Relaxed structures: Cd4AsSe2I

One point defect at a time was put into Cd4AsSe2I: I-on-As antisite; Cd vacancy; I vacancy. The perfect cell has 32 atoms. Its lattice was held, and the atoms relaxed.

Cd4AsSe2I (I-42m), relaxed in r2SCAN:
{"group": "I-42m", "cell": {"a": 6.28, "c": 12.628}, "sites": [["As", "2a", 0, 0, 0], ["Cd", "8i", 0.2171, 0.2171, 0.8668], ["I", "2b", 0, 0, 0.5], ["Se", "4d", 0, 0.5, 0.25]]}

Cd4AsSe2I (I-42m), relaxed in PBEsol:
{"group": "I-42m", "cell": {"a": 6.217, "c": 12.526}, "sites": [["As", "2a", 0, 0, 0], ["Cd", "8i", 0.2189, 0.2189, 0.8671], ["I", "2b", 0, 0, 0.5], ["Se", "4d", 0, 0.5, 0.25]]}

A neutral I-on-As antisite in Cd4AsSe2I (I-42m), 32-atom cell, relaxed in r2SCAN:
{"group": "I-4m2", "cell": {"a": 8.881, "c": 25.257}, "sites": [["As", "2b", 0, 0, 0.5], ["As", "2c", 0, 0.5, 0.25], ["As", "2d", 0, 0.5, 0.75], ["Cd", "8i", 0, 0.2144, 0.4338], ["Cd", "8i", 0, 0.2527, 0.9202], ["Cd", "8i", 0, 0.2786, 0.6854], ["Cd", "8i", 0, 0.2842, 0.1842], ["I", "2a", 0, 0, 0], ["I", "4e", 0, 0, 0.2476], ["I", "4f", 0, 0.5, 0.0006], ["Se", "16j", 0.2405, 0.2496, 0.3732]]}

A neutral I-on-As antisite in Cd4AsSe2I (I-42m), 32-atom cell, relaxed in PBEsol:
{"group": "I-4m2", "cell": {"a": 8.792, "c": 25.052}, "sites": [["As", "2b", 0, 0, 0.5], ["As", "2c", 0, 0.5, 0.25], ["As", "2d", 0, 0.5, 0.75], ["Cd", "8i", 0, 0.2161, 0.4339], ["Cd", "8i", 0, 0.2533, 0.9213], ["Cd", "8i", 0, 0.2776, 0.6853], ["Cd", "8i", 0, 0.2814, 0.1846], ["I", "2a", 0, 0, 0], ["I", "4e", 0, 0, 0.2483], ["I", "4f", 0, 0.5, 0.0009], ["Se", "16j", 0.2411, 0.2499, 0.3732]]}

A neutral Cd vacancy in Cd4AsSe2I (I-42m), 32-atom cell, relaxed in r2SCAN:
31
Lattice="6.2801 6.2801 0 -6.2801 6.2801 0 0 -6.2801 12.6283" pbc="T T T"
As 0.001 -0.001 0.002
I -3.121 9.401 0.019
Cd 1.374 4.906 1.633
Cd -1.379 1.379 1.67
Cd -4.908 4.908 1.685
Cd -1.335 7.615 1.685
Se 0.046 3.111 3.156
Se -3.119 6.239 3.184
Se 3.169 6.234 3.156
Se 0.041 9.399 3.184
Cd -1.692 4.47 4.634
Cd 1.81 7.973 4.634
Cd 1.777 1.705 4.709
Cd 4.575 4.503 4.709
As -3.229 3.229 6.293
I 0.005 6.276 6.306
I 0.017 -0.017 6.365
As 3.105 3.175 6.356
Cd 4.493 1.787 8.007
Cd 1.752 -1.752 8.169
Cd 1.791 4.489 8.171
Se -3.117 0.145 9.295
Se -0.145 3.117 9.295
Se -0.038 -3.144 9.548
Se 3.144 0.038 9.548
Cd -1.486 -1.226 10.843
Cd 1.226 1.486 10.843
Cd -4.85 1.274 10.89
Cd -1.274 4.85 10.89
As 0 0 12.577
I 3.13 3.15 12.606

A neutral Cd vacancy in Cd4AsSe2I (I-42m), 32-atom cell, relaxed in PBEsol:
31
Lattice="6.2172 6.2172 0 -6.2172 6.2172 0 0 -6.2172 12.5258" pbc="T T T"
I -3.087 9.304 0.017
Cd -1.37 1.37 1.642
Cd 1.365 4.852 1.616
Cd -4.847 4.847 1.673
Cd -1.33 7.547 1.701
Se 0.038 3.083 3.125
Se 3.134 6.179 3.125
Se -3.085 6.158 3.183
Se 0.059 9.302 3.183
Cd -1.698 4.387 4.648
Cd 1.83 7.915 4.648
Cd 1.736 1.676 4.667
Cd 4.541 4.481 4.667
I -0.023 0.023 6.336
As 3.063 3.154 6.295
I -0.004 6.222 6.261
As -3.06 3.06 6.373
Cd 4.45 1.768 7.943
Cd 1.733 -1.733 8.016
Cd 1.744 4.473 8.096
Se -3.073 0.172 9.185
Se -0.172 3.073 9.185
Se -0.035 -3.094 9.451
Se 3.094 0.035 9.451
Cd -1.486 -1.216 10.746
Cd 1.216 1.486 10.746
Cd -4.794 1.284 10.785
Cd -1.284 4.794 10.785
As -0.012 0.012 12.474
I 3.097 3.12 12.48
As 0.007 6.21 12.509

A neutral I vacancy in Cd4AsSe2I (I-42m), 32-atom cell, spin-polarized, relaxed in r2SCAN:
{"group": "I-4m2", "cell": {"a": 8.881, "c": 25.257}, "sites": [["As", "4e", 0, 0, 0.251], ["As", "4f", 0, 0.5, 0.002], ["Cd", "8i", 0, 0.2157, 0.1839], ["Cd", "8i", 0, 0.2182, 0.6827], ["Cd", "8i", 0, 0.2802, 0.4323], ["Cd", "8i", 0, 0.2858, 0.9337], ["I", "2b", 0, 0, 0.5], ["I", "2c", 0, 0.5, 0.25], ["I", "2d", 0, 0.5, 0.75], ["Se", "16j", 0.2482, 0.2488, 0.8754]]}

A neutral I vacancy in Cd4AsSe2I (I-42m), 32-atom cell, spin-polarized, relaxed in PBEsol:
{"group": "I-4m2", "cell": {"a": 8.792, "c": 25.052}, "sites": [["As", "4e", 0, 0, 0.251], ["As", "4f", 0, 0.5, 0.0024], ["Cd", "8i", 0, 0.2177, 0.1843], ["Cd", "8i", 0, 0.2198, 0.683], ["Cd", "8i", 0, 0.277, 0.4326], ["Cd", "8i", 0, 0.2928, 0.9313], ["I", "2b", 0, 0, 0.5], ["I", "2c", 0, 0.5, 0.25], ["I", "2d", 0, 0.5, 0.75], ["Se", "16j", 0.2487, 0.2491, 0.125]]}
